Orthorhombic AlTaN2O from first principles

AlTaN2O was modelled from LaTaN2O (C2/m) by replacing La by Al.

We optimised the atoms and lattice with plane-wave PBEsol in Quantum ESPRESSO, keeping the symmetry. For comparison we relaxed it with the machine-learned potential MACE-MPA-0 and PBE (VASP).

Computing times, on virtual CPUs of a shared server
Method | k-points | One run
PBEsol (Quantum ESPRESSO) | 7×7×7 | 95 s on 8 CPUs
PBE (VASP) | 7×7×7 | not given
SCAN (VASP) | 7×7×7 | not given
MACE-MPA-0 | n/a | 1.1 s on 1 CPU
One run is the wall time to compute the 10-atom cell from scratch, at fixed geometry with those k-points, plus any analysis of its bands, orbitals and charges, which differs between methods.

A machine-learned potential finds that this structure, once disturbed, distorts and gains at least 604 meV per atom. The density of states is a broadened average over interpolated bands, and can be 20% or more from the value at the Fermi level itself. The orbitals' densities at the program's own Fermi level add up to more than the PBEsol density of states. Two such values in three are over 10% too low, and some by half.

The crystal is orthorhombic (Fmmm). Its primitive cell in extended XYZ format, in Å:
10
Lattice="-3.863 0 3.7933 3.863 0 3.7933 0 4.0322 -3.7933" pbc="T T T"
N 1.931 2.016 1.897
N 0 0 2.571
N -1.931 2.016 1.897
N 0 0 5.015
O -2.56 0 3.793
O 2.56 0 3.793
Al 0 2.555 0
Al 0 1.477 3.793
Ta 1.931 0 1.897
Ta -1.931 0 1.897

At 0 K, MACE-MPA-0 finds it unstable, with imaginary vibration at the zone centre (down to 354i cm⁻¹).

Property | PBEsol | MACE-MPA-0 | PBE
Formation energy (eV/atom) | −0.993 | −1.044 | −0.889
Volume per atom (Å³) | 11.82 | 11.80 | 12.24
Density of states at E_F (states/eV per atom) | 0.04 | n/a | 0.04

It has no band gap in PBEsol, and the states at the Fermi level are mainly N p.